Relaxed structures: TiAgAl2

Films of TiAgAl2 with (110) faces were cut to different thicknesses. Each has the bulk's composition, and bare surfaces. The in-plane lattice was held at the bulk's, and all atoms relaxed.

The (110) surface of TiAgAl2 (P4mm), 4.2 Å film, relaxed in r2SCAN:
8
Lattice="7.3516 0 0 0 4.2059 0 0 0 15.1083" pbc="T T F"
Al 1.796 0 6.306
Al 0.136 2.103 6.486
Ti 5.643 0 6.626
Ag 3.453 2.103 6.603
Ag 3.453 0 8.505
Ti 5.643 2.103 8.482
Al 0.136 0 8.622
Al 1.796 2.103 8.802

The (110) surface of TiAgAl2 (P4mm), 4.2 Å film, relaxed in PBEsol:
8
Lattice="7.2285 0 0 0 4.2165 0 0 0 15.1083" pbc="T T F"
Al 1.811 0 6.248
Al 0.14 2.108 6.505
Ti 5.511 0 6.638
Ag 3.38 2.108 6.604
Ag 3.38 0 8.504
Ti 5.511 2.108 8.47
Al 0.14 0 8.603
Al 1.811 2.108 8.86

The (110) surface of TiAgAl2 (P4mm), 6.3 Å film, relaxed in r2SCAN:
12
Lattice="7.3516 0 0 0 4.2059 0 0 0 17.2165" pbc="T T F"
Al 1.822 0 6.361
Al 0.084 2.103 6.54
Ag 3.556 2.103 6.546
Ti 5.566 0 6.626
Al 0.054 0 8.608
Ag 3.512 0 8.608
Al 1.844 2.103 8.608
Ti 5.617 2.103 8.608
Ti 5.566 0 10.591
Al 0.084 2.103 10.677
Ag 3.556 2.103 10.671
Al 1.822 0 10.855

The (110) surface of TiAgAl2 (P4mm), 6.3 Å film, relaxed in PBEsol:
12
Lattice="7.2285 0 0 0 4.2165 0 0 0 17.2165" pbc="T T F"
Al 1.827 0 6.32
Al 0.075 2.108 6.529
Ag 3.494 2.108 6.547
Ti 5.448 0 6.646
Al 0.059 0 8.608
Ag 3.433 0 8.608
Al 1.831 2.108 8.608
Ti 5.516 2.108 8.608
Ti 5.448 0 10.571
Al 0.075 2.108 10.688
Ag 3.494 2.108 10.669
Al 1.827 0 10.897

The (110) surface of TiAgAl2 (P4mm), 8.4 Å film, relaxed in r2SCAN:
16
Lattice="7.3516 0 0 0 4.2059 0 0 0 19.3248" pbc="T T F"
Al 1.824 0 6.375
Ti 5.579 0 6.618
Al 0.089 2.103 6.551
Ag 3.557 2.103 6.551
Al 0.016 0 8.613
Ag 3.539 0 8.625
Al 1.841 2.103 8.612
Ti 5.61 2.103 8.614
Al 1.841 0 10.712
Ti 5.61 0 10.71
Al 0.016 2.103 10.712
Ag 3.539 2.103 10.7
Ti 5.579 2.103 12.707
Al 0.089 0 12.774
Ag 3.557 0 12.774
Al 1.824 2.103 12.95

The (110) surface of TiAgAl2 (P4mm), 8.4 Å film, relaxed in PBEsol:
16
Lattice="7.2285 0 0 0 4.2165 0 0 0 19.3248" pbc="T T F"
Al 1.835 0 6.336
Al 0.077 2.108 6.538
Ti 5.456 0 6.626
Ag 3.498 2.108 6.552
Al 0.01 0 8.604
Ag 3.476 0 8.624
Al 1.826 2.108 8.609
Ti 5.507 2.108 8.616
Al 1.826 0 10.715
Ti 5.507 0 10.709
Al 0.01 2.108 10.72
Ag 3.476 2.108 10.7
Ti 5.456 2.108 12.698
Al 0.077 0 12.786
Ag 3.498 0 12.773
Al 1.835 2.108 12.989

The (110) surface of TiAgAl2 (P4mm), 10.5 Å film, relaxed in r2SCAN:
20
Lattice="7.3516 0 0 0 4.2059 0 0 0 21.433" pbc="T T F"
Al 1.863 0 6.39
Ag 3.568 2.103 6.529
Ti 5.56 0 6.613
Al 0.088 2.103 6.58
Al 0.01 0 8.599
Al 1.858 2.103 8.611
Ti 5.599 2.103 8.62
Ag 3.543 0 8.655
Al 1.803 0 10.717
Ti 5.619 0 10.717
Ag 3.551 2.103 10.717
Al 7.338 2.103 10.717
Al 0.01 0 12.834
Ag 3.543 0 12.778
Al 1.858 2.103 12.822
Ti 5.599 2.103 12.813
Ti 5.56 0 14.82
Al 0.088 2.103 14.853
Ag 3.568 2.103 14.904
Al 1.863 0 15.043

The (110) surface of TiAgAl2 (P4mm), 10.5 Å film, relaxed in PBEsol:
20
Lattice="7.2285 0 0 0 4.2165 0 0 0 21.433" pbc="T T F"
Al 1.872 0 6.348
Ag 3.511 2.108 6.525
Ti 5.439 0 6.615
Al 0.077 2.108 6.566
Al 0.001 0 8.591
Al 1.849 2.108 8.604
Ti 5.493 2.108 8.616
Ag 3.481 0 8.654
Al 1.787 0 10.717
Ti 5.512 0 10.717
Ag 3.498 2.108 10.717
Al 7.2 2.108 10.717
Al 0.001 0 12.842
Ag 3.481 0 12.779
Al 1.849 2.108 12.829
Ti 5.493 2.108 12.817
Ti 5.439 0 14.818
Al 0.077 2.108 14.867
Ag 3.511 2.108 14.908
Al 1.872 0 15.085
